Relaxed structures: Mo2SSe3

Sheets with different numbers of (001) layers were taken from layered Mo2SSe3, stacked as in the bulk. Indices refer to the conventional cell of the ordered crystal (Pmn21). On the hexagonal axes of the simpler crystal in which S and Se aren't told apart, (001) is of the type {0001}. Each sheet stands free in vacuum, and its atoms and in-plane lattice relaxed.

A sheet of Mo2SSe3 (Pmn21), 1 layer, relaxed in PBE+D3(BJ) (VASP):
6
Lattice="5.6239 0 0 0 3.2491 0 0 0 16.3919" pbc="T T F"
Se 3.276 0 6.533
Se 0.461 1.625 6.498
Mo 5.166 0 8.21
Mo 2.32 1.625 8.212
S 0.461 1.625 9.728
Se 3.277 0 9.904

A sheet of Mo2SSe3 (Pmn21), 2 layers, relaxed in PBE+D3(BJ) (VASP):
12
Lattice="5.6199 0 0 0 3.2467 0 0 0 22.6787" pbc="T T F"
Se 3.274 0 6.514
Se 0.458 1.623 6.481
Mo 5.162 0 8.193
Mo 2.316 1.623 8.193
S 0.461 1.623 9.715
Se 3.272 0 9.881
Se 5.165 0 12.802
Se 2.343 1.623 12.839
Mo 3.304 0 14.514
Mo 0.457 1.623 14.517
S 5.159 0 16.035
Se 2.348 1.623 16.207
